Relaxed structures: Be12W

One point defect at a time was put into Be12W: Be vacancy (12-fold site); Be-on-W antisite; H interstitial. The perfect cell has 52 atoms. Its lattice was held, and the atoms relaxed.

A neutral Be vacancy (12-fold site) in Be12W (I4/mmm), 52-atom cell, relaxed in r2SCAN:
{"group": "Fmm2", "cell": {"a": 8.388, "b": 14.39, "c": 14.39}, "sites": [["Be", "4a", 0, 0, 0.1063], ["Be", "4a", 0, 0, 0.3955], ["Be", "4a", 0, 0, 0.6039], ["Be", "8b", 0.25, 0.25, 0.1457], ["Be", "8b", 0.25, 0.25, 0.3552], ["Be", "8c", 0, 0.0747, 0.7479], ["Be", "8c", 0, 0.0748, 0.2511], ["Be", "8c", 0, 0.097, 0.9984], ["Be", "8c", 0, 0.1066, 0.4998], ["Be", "8c", 0, 0.2476, 0.9248], ["Be", "8c", 0, 0.2491, 0.0744], ["Be", "8d", 0.2437, 0, 0.325], ["Be", "8d", 0.2457, 0, 0.6761], ["Be", "16e", 0.1247, 0.1213, 0.8749], ["Be", "16e", 0.1249, 0.1245, 0.125], ["Be", "16e", 0.125, 0.1257, 0.6244], ["Be", "16e", 0.1258, 0.1254, 0.3757], ["Be", "16e", 0.2464, 0.1746, 0.9993], ["Be", "16e", 0.2496, 0.1445, 0.7506], ["W", "8c", 0, 0.2479, 0.7499], ["W", "8d", 0.2471, 0, 0.502]]}

A neutral Be vacancy (12-fold site) in Be12W (I4/mmm), 52-atom cell, relaxed in PBEsol:
{"group": "Fmm2", "cell": {"a": 8.364, "b": 14.342, "c": 14.342}, "sites": [["Be", "4a", 0, 0, 0.1066], ["Be", "4a", 0, 0, 0.3953], ["Be", "4a", 0, 0, 0.604], ["Be", "8b", 0.25, 0.25, 0.1455], ["Be", "8b", 0.25, 0.25, 0.3554], ["Be", "8c", 0, 0.0747, 0.7479], ["Be", "8c", 0, 0.0748, 0.2511], ["Be", "8c", 0, 0.097, 0.9984], ["Be", "8c", 0, 0.1067, 0.4998], ["Be", "8c", 0, 0.2475, 0.9248], ["Be", "8c", 0, 0.2491, 0.0744], ["Be", "8d", 0.2436, 0, 0.3249], ["Be", "8d", 0.2455, 0, 0.676], ["Be", "16e", 0.1247, 0.1212, 0.8749], ["Be", "16e", 0.1249, 0.1245, 0.125], ["Be", "16e", 0.125, 0.1257, 0.6243], ["Be", "16e", 0.1257, 0.1254, 0.3757], ["Be", "16e", 0.2461, 0.1746, 0.9992], ["Be", "16e", 0.2496, 0.1443, 0.7506], ["W", "8c", 0, 0.2478, 0.7499], ["W", "8d", 0.2472, 0, 0.502]]}

A neutral Be-on-W antisite in Be12W (I4/mmm), 52-atom cell, relaxed in r2SCAN:
{"group": "I4/mmm", "cell": {"a": 10.176, "c": 8.388}, "sites": [["Be", "2a", 0, 0, 0], ["Be", "8h", 0.174, 0.174, 0.5], ["Be", "8h", 0.176, 0.176, 0], ["Be", "16k", 0.1746, 0.3254, 0.25], ["Be", "16l", 0.1056, 0.3938, 0], ["Be", "16m", 0.1066, 0.1066, 0.2495], ["Be", "16n", 0, 0.2486, 0.3738], ["Be", "16n", 0, 0.2545, 0.1265], ["W", "2b", 0, 0, 0.5], ["W", "4d", 0, 0.5, 0.25]]}

A neutral Be-on-W antisite in Be12W (I4/mmm), 52-atom cell, relaxed in PBEsol:
{"group": "I4/mmm", "cell": {"a": 10.141, "c": 8.364}, "sites": [["Be", "2a", 0, 0, 0], ["Be", "8h", 0.174, 0.174, 0.5], ["Be", "8h", 0.1758, 0.1758, 0], ["Be", "16k", 0.1746, 0.3254, 0.25], ["Be", "16l", 0.1057, 0.3938, 0], ["Be", "16m", 0.1067, 0.1067, 0.2494], ["Be", "16n", 0, 0.2485, 0.3739], ["Be", "16n", 0, 0.2547, 0.1266], ["W", "2b", 0, 0, 0.5], ["W", "4d", 0, 0.5, 0.25]]}

A neutral H interstitial in Be12W (I4/mmm), 52-atom cell, relaxed in r2SCAN:
{"group": "I4mm", "cell": {"a": 10.176, "c": 8.388}, "sites": [["Be", "8c", 0.1058, 0.1058, 0.0009], ["Be", "8c", 0.1107, 0.1107, 0.4992], ["Be", "8c", 0.1753, 0.1753, 0.2482], ["Be", "8c", 0.1757, 0.1757, 0.7505], ["Be", "8d", 0, 0.2503, 0.1253], ["Be", "8d", 0, 0.2504, 0.8756], ["Be", "8d", 0, 0.2506, 0.3754], ["Be", "8d", 0, 0.2523, 0.6251], ["Be", "16e", 0.1052, 0.3948, 0.2509], ["Be", "16e", 0.1747, 0.3242, 0.0011], ["H", "2a", 0, 0, 0.5405], ["W", "2a", 0, 0, 0.2497], ["W", "2a", 0, 0, 0.751], ["W", "4b", 0, 0.5, 0.0008]]}

A neutral H interstitial in Be12W (I4/mmm), 52-atom cell, relaxed in PBEsol:
{"group": "I4mm", "cell": {"a": 10.141, "c": 8.364}, "sites": [["Be", "8c", 0.1058, 0.1058, 0.0009], ["Be", "8c", 0.1112, 0.1112, 0.4994], ["Be", "8c", 0.1752, 0.1752, 0.2484], ["Be", "8c", 0.1756, 0.1756, 0.7504], ["Be", "8d", 0, 0.2503, 0.1254], ["Be", "8d", 0, 0.2503, 0.8756], ["Be", "8d", 0, 0.2507, 0.3755], ["Be", "8d", 0, 0.2522, 0.6252], ["Be", "16e", 0.1053, 0.3947, 0.251], ["Be", "16e", 0.1746, 0.3243, 0.0012], ["H", "2a", 0, 0, 0.537], ["W", "2a", 0, 0, 0.2502], ["W", "2a", 0, 0, 0.7507], ["W", "4b", 0, 0.5, 0.0008]]}
